Relaxed structures: NbN

Films of NbN with (110) faces were cut to different thicknesses. Each has the bulk's composition, and bare surfaces. The in-plane lattice was held at the bulk's, and all atoms relaxed.

The (110) surface of NbN (F-43m), 13.5 Å film, relaxed in PBE:
16
Lattice="4.7641 0 0 0 3.3687 0 0 0 24.7918" pbc="T T F"
N 1.202 0 6.39
Nb 2.052 1.684 6.851
N 3.786 1.684 7.807
Nb 0.163 0 8.42
Nb 2.567 1.684 9.638
N 1.331 0 10.201
Nb 4.486 0 11.34
N 3.47 1.684 11.733
N 1.088 0 13.059
Nb 2.103 1.684 13.452
N 3.713 1.684 14.59
Nb 0.185 0 15.154
Nb 2.545 1.684 16.372
N 1.404 0 16.984
Nb 4.434 0 17.941
N 3.584 1.684 18.402

The (110) surface of NbN (F-43m), 16.8 Å film, relaxed in PBE:
20
Lattice="4.7641 0 0 0 3.3687 0 0 0 28.1609" pbc="T T F"
N 1.207 0 6.398
Nb 2.059 1.684 6.859
N 3.793 1.684 7.821
Nb 0.186 0 8.436
Nb 2.567 1.684 9.645
N 1.411 0 10.215
Nb 4.542 0 11.376
N 3.476 1.684 11.678
N 1.078 0 13.166
Nb 2.31 1.684 13.346
Nb 4.692 0 14.815
N 3.46 1.684 14.995
N 1.094 0 16.483
Nb 2.16 1.684 16.785
N 3.793 1.684 17.946
Nb 0.185 0 18.516
Nb 2.568 1.684 19.725
N 1.411 0 20.34
Nb 4.441 0 21.302
N 3.59 1.684 21.763
